Relaxed structures: TiHf2O6

Shear strain was applied to TiHf2O6 between [100] and [010]. The strain is the decrease of the right angle between them, in hundredths of a radian. Indices refer to the conventional cell of the ordered crystal (C222). On the hexagonal axes of the simpler crystal in which Hf and Ti aren't told apart, [010] is of the type <10-10> and [100] is of the type <11-20>. Only the atoms relaxed in the strained cells.

TiHf2O6 (C222), +1.2% shear strain between [100] and [010], relaxed in PBEsol:
{"group": "P2", "cell": {"a": 5.925, "b": 6.582, "c": 5.987, "beta": 118.76}, "sites": [["Hf", "1b", 0, 0.6706, 0.5], ["Hf", "1c", 0.5, 0.3275, 0], ["O", "2e", 0.2088, 0.4995, 0.7904], ["O", "2e", 0.2266, 0.8418, 0.4318], ["O", "2e", 0.4316, 0.159, 0.2273], ["Ti", "1d", 0.5, 0.0015, 0.5]]}

TiHf2O6 (C222), +2.4% shear strain between [100] and [010], relaxed in PBEsol:
{"group": "P2", "cell": {"a": 5.893, "b": 6.582, "c": 6.019, "beta": 118.76}, "sites": [["Hf", "1b", 0, 0.6696, 0.5], ["Hf", "1c", 0.5, 0.3266, 0], ["O", "2e", 0.2084, 0.4989, 0.79], ["O", "2e", 0.2263, 0.8422, 0.432], ["O", "2e", 0.4314, 0.1593, 0.2275], ["Ti", "1d", 0.5, 0.003, 0.5]]}

TiHf2O6 (C222), +3.6% shear strain between [100] and [010], relaxed in PBEsol:
{"group": "P2", "cell": {"a": 5.862, "b": 6.582, "c": 6.05, "beta": 118.77}, "sites": [["Hf", "1b", 0, 0.6687, 0.5], ["Hf", "1c", 0.5, 0.3256, 0], ["O", "2e", 0.208, 0.4984, 0.7896], ["O", "2e", 0.2259, 0.8426, 0.4322], ["O", "2e", 0.4313, 0.1597, 0.2278], ["Ti", "1d", 0.5, 0.0045, 0.5]]}
